Relaxed structures: KNaYScTe4

In KNaYScTe4, every Te atom was replaced by S or Se. Each began in the structure of KNaYScTe4, and the atoms and the lattice relaxed within its symmetry.

KNaYScTe4 (P2/m), relaxed in r2SCAN (our DFT code):
{"group": "P2/m", "cell": {"a": 7.576, "b": 4.378, "c": 8.289, "beta": 107.8}, "sites": [["K", "1e", 0.5, 0.5, 0], ["Na", "1a", 0, 0, 0], ["Sc", "1g", 0.5, 0, 0.5], ["Te", "2m", 0.2447, 0, 0.7138], ["Te", "2n", 0.2688, 0.5, 0.2884], ["Y", "1f", 0, 0.5, 0.5]]}

KNaYScTe4 (P2/m), relaxed in r2SCAN+D3(BJ) (our DFT code):
{"group": "P2/m", "cell": {"a": 7.522, "b": 4.347, "c": 8.202, "beta": 107.86}, "sites": [["K", "1e", 0.5, 0.5, 0], ["Na", "1a", 0, 0, 0], ["Sc", "1g", 0.5, 0, 0.5], ["Te", "2m", 0.2452, 0, 0.7161], ["Te", "2n", 0.2676, 0.5, 0.2858], ["Y", "1f", 0, 0.5, 0.5]]}

KNaYScTe4 (P2/m), relaxed in rev-vdW-DF2 (CP2K):
{"group": "P2/m", "cell": {"a": 7.546, "b": 4.361, "c": 8.278, "beta": 107.71}, "sites": [["K", "1e", 0.5, 0.5, 0], ["Na", "1a", 0, 0, 0], ["Sc", "1g", 0.5, 0, 0.5], ["Te", "2m", 0.245, 0, 0.7154], ["Te", "2n", 0.2686, 0.5, 0.2873], ["Y", "1f", 0, 0.5, 0.5]]}

KNaYScS4 (P2/m), relaxed in PBEsol (our DFT code):
{"group": "P2/m", "cell": {"a": 6.703, "b": 3.874, "c": 7.33, "beta": 107.87}, "sites": [["K", "1e", 0.5, 0.5, 0], ["Na", "1a", 0, 0, 0], ["S", "2m", 0.2454, 0, 0.7069], ["S", "2n", 0.272, 0.5, 0.2938], ["Sc", "1g", 0.5, 0, 0.5], ["Y", "1f", 0, 0.5, 0.5]]}

KNaYScS4 (P2/m), relaxed in r2SCAN+D3(BJ) (our DFT code):
{"group": "P2/m", "cell": {"a": 6.741, "b": 3.895, "c": 7.322, "beta": 108.02}, "sites": [["K", "1e", 0.5, 0.5, 0], ["Na", "1a", 0, 0, 0], ["S", "2m", 0.2452, 0, 0.7083], ["S", "2n", 0.2704, 0.5, 0.2916], ["Sc", "1g", 0.5, 0, 0.5], ["Y", "1f", 0, 0.5, 0.5]]}

KNaYScSe4 (P2/m), relaxed in PBEsol (our DFT code):
{"group": "P2/m", "cell": {"a": 6.972, "b": 4.029, "c": 7.648, "beta": 107.78}, "sites": [["K", "1e", 0.5, 0.5, 0], ["Na", "1a", 0, 0, 0], ["Sc", "1g", 0.5, 0, 0.5], ["Se", "2m", 0.2456, 0, 0.7106], ["Se", "2n", 0.2708, 0.5, 0.2909], ["Y", "1f", 0, 0.5, 0.5]]}

KNaYScSe4 (P2/m), relaxed in r2SCAN+D3(BJ) (our DFT code):
{"group": "P2/m", "cell": {"a": 7.014, "b": 4.053, "c": 7.627, "beta": 107.95}, "sites": [["K", "1e", 0.5, 0.5, 0], ["Na", "1a", 0, 0, 0], ["Sc", "1g", 0.5, 0, 0.5], ["Se", "2m", 0.2454, 0, 0.7122], ["Se", "2n", 0.2691, 0.5, 0.2886], ["Y", "1f", 0, 0.5, 0.5]]}

KNaYScSe4 (P2/m), relaxed in rev-vdW-DF2 (CP2K):
{"group": "P2/m", "cell": {"a": 7.042, "b": 4.069, "c": 7.692, "beta": 107.8}, "sites": [["K", "1e", 0.5, 0.5, 0], ["Na", "1a", 0, 0, 0], ["Sc", "1g", 0.5, 0, 0.5], ["Se", "2m", 0.245, 0, 0.7116], ["Se", "2n", 0.2699, 0.5, 0.2898], ["Y", "1f", 0, 0.5, 0.5]]}
